Relaxed structures: CdSe

The amount of Hf in CdSe was varied, by putting it in place of one Cd atom in cells of 54, 32 and 16 atoms. In each cell the atoms and the lattice relaxed.

Hf substituting for Cd in CdSe (Fm-3m), 3.7% Hf, relaxed in r2SCAN (our DFT code):
{"group": "Fm-3m", "cell": {"a": 17.084}, "sites": [["Cd", "24e", 0, 0, 0.3361], ["Cd", "32f", 0.167, 0.167, 0.333], ["Cd", "48h", 0, 0.1687, 0.1687], ["Hf", "4a", 0, 0, 0], ["Se", "4b", 0, 0, 0.5], ["Se", "24e", 0, 0, 0.1587], ["Se", "32f", 0.1658, 0.1658, 0.1658], ["Se", "48i", 0, 0.1657, 0.3343]]}

Hf substituting for Cd in CdSe (Fm-3m), 3.7% Hf, relaxed in PBEsol (our DFT code):
{"group": "Fm-3m", "cell": {"a": 16.908}, "sites": [["Cd", "24e", 0, 0, 0.3358], ["Cd", "32f", 0.1669, 0.1669, 0.3331], ["Cd", "48h", 0, 0.1685, 0.1685], ["Hf", "4a", 0, 0, 0], ["Se", "4b", 0, 0, 0.5], ["Se", "24e", 0, 0, 0.1594], ["Se", "32f", 0.1658, 0.1658, 0.1658], ["Se", "48i", 0, 0.1657, 0.3343]]}

Hf substituting for Cd in CdSe (Fm-3m), 3.7% Hf, relaxed in r2SCAN+D3(BJ) (our DFT code):
{"group": "Fm-3m", "cell": {"a": 16.974}, "sites": [["Cd", "24e", 0, 0, 0.3359], ["Cd", "32f", 0.167, 0.167, 0.333], ["Cd", "48h", 0, 0.1687, 0.1687], ["Hf", "4a", 0, 0, 0], ["Se", "4b", 0, 0, 0.5], ["Se", "24e", 0, 0, 0.1591], ["Se", "32f", 0.1659, 0.1659, 0.1659], ["Se", "48i", 0, 0.1657, 0.3343]]}

Hf substituting for Cd in CdSe (Fm-3m), 3.7% Hf, relaxed in HISS (our DFT code):
{"group": "Fm-3m", "cell": {"a": 17.05}, "sites": [["Cd", "24e", 0, 0, 0.3366], ["Cd", "32f", 0.1671, 0.1671, 0.3329], ["Cd", "48h", 0, 0.1687, 0.1687], ["Hf", "4a", 0, 0, 0], ["Se", "4b", 0, 0, 0.5], ["Se", "24e", 0, 0, 0.1584], ["Se", "32f", 0.1658, 0.1658, 0.1658], ["Se", "48i", 0, 0.1657, 0.3343]]}

Hf substituting for Cd in CdSe (Fm-3m), 3.7% Hf, relaxed in HSE06 (our DFT code):
{"group": "Fm-3m", "cell": {"a": 17.11}, "sites": [["Cd", "24e", 0, 0, 0.3365], ["Cd", "32f", 0.1671, 0.1671, 0.3329], ["Cd", "48h", 0, 0.1686, 0.1686], ["Hf", "4a", 0, 0, 0], ["Se", "4b", 0, 0, 0.5], ["Se", "24e", 0, 0, 0.1583], ["Se", "32f", 0.1658, 0.1658, 0.1658], ["Se", "48i", 0, 0.1657, 0.3343]]}

Hf substituting for Cd in CdSe (Fm-3m), 6.25% Hf, relaxed in r2SCAN (our DFT code):
{"group": "Im-3m", "cell": {"a": 11.399}, "sites": [["Cd", "6b", 0, 0, 0.5], ["Cd", "24h", 0, 0.2519, 0.2519], ["Hf", "2a", 0, 0, 0], ["Se", "8c", 0.25, 0.25, 0.25], ["Se", "12d", 0, 0.25, 0.5], ["Se", "12e", 0, 0, 0.2375]]}

Hf substituting for Cd in CdSe (Fm-3m), 6.25% Hf, relaxed in PBEsol (our DFT code):
{"group": "Im-3m", "cell": {"a": 11.28}, "sites": [["Cd", "6b", 0, 0, 0.5], ["Cd", "24h", 0, 0.2518, 0.2518], ["Hf", "2a", 0, 0, 0], ["Se", "8c", 0.25, 0.25, 0.25], ["Se", "12d", 0, 0.25, 0.5], ["Se", "12e", 0, 0, 0.2387]]}

Hf substituting for Cd in CdSe (Fm-3m), 6.25% Hf, relaxed in r2SCAN+D3(BJ) (our DFT code):
{"group": "Im-3m", "cell": {"a": 11.325}, "sites": [["Cd", "6b", 0, 0, 0.5], ["Cd", "24h", 0, 0.2519, 0.2519], ["Hf", "2a", 0, 0, 0], ["Se", "8c", 0.25, 0.25, 0.25], ["Se", "12d", 0, 0.25, 0.5], ["Se", "12e", 0, 0, 0.2383]]}

Hf substituting for Cd in CdSe (Fm-3m), 6.25% Hf, relaxed in HSE06 (VASP):
{"group": "Im-3m", "cell": {"a": 11.405}, "sites": [["Cd", "6b", 0, 0, 0.5], ["Cd", "24h", 0, 0.2517, 0.2517], ["Hf", "2a", 0, 0, 0], ["Se", "8c", 0.25, 0.25, 0.25], ["Se", "12d", 0, 0.25, 0.5], ["Se", "12e", 0, 0, 0.2363]]}

Hf substituting for Cd in CdSe (Fm-3m), 12.5% Hf, relaxed in r2SCAN (our DFT code):
{"group": "Fm-3m", "cell": {"a": 11.436}, "sites": [["Cd", "4b", 0, 0, 0.5], ["Cd", "24d", 0, 0.25, 0.25], ["Hf", "4a", 0, 0, 0], ["Se", "8c", 0.25, 0.25, 0.25], ["Se", "24e", 0, 0, 0.2384]]}

Hf substituting for Cd in CdSe (Fm-3m), 12.5% Hf, relaxed in PBEsol (our DFT code):
{"group": "Fm-3m", "cell": {"a": 11.301}, "sites": [["Cd", "4b", 0, 0, 0.5], ["Cd", "24d", 0, 0.25, 0.25], ["Hf", "4a", 0, 0, 0], ["Se", "8c", 0.25, 0.25, 0.25], ["Se", "24e", 0, 0, 0.2403]]}

Hf substituting for Cd in CdSe (Fm-3m), 12.5% Hf, relaxed in LDA (GPAW):
{"group": "Fm-3m", "cell": {"a": 11.161}, "sites": [["Cd", "4b", 0, 0, 0.5], ["Cd", "24d", 0, 0.25, 0.25], ["Hf", "4a", 0, 0, 0], ["Se", "8c", 0.25, 0.25, 0.25], ["Se", "24e", 0, 0, 0.2416]]}

Hf substituting for Cd in CdSe (Fm-3m), 12.5% Hf, relaxed in r2SCAN+D3(BJ) (our DFT code):
{"group": "Fm-3m", "cell": {"a": 11.352}, "sites": [["Cd", "4b", 0, 0, 0.5], ["Cd", "24d", 0, 0.25, 0.25], ["Hf", "4a", 0, 0, 0], ["Se", "8c", 0.25, 0.25, 0.25], ["Se", "24e", 0, 0, 0.2398]]}

Hf substituting for Cd in CdSe (Fm-3m), 12.5% Hf, relaxed in HSE06 (VASP):
{"group": "Fm-3m", "cell": {"a": 11.451}, "sites": [["Cd", "4b", 0, 0, 0.5], ["Cd", "24d", 0, 0.25, 0.25], ["Hf", "4a", 0, 0, 0], ["Se", "8c", 0.25, 0.25, 0.25], ["Se", "24e", 0, 0, 0.2371]]}
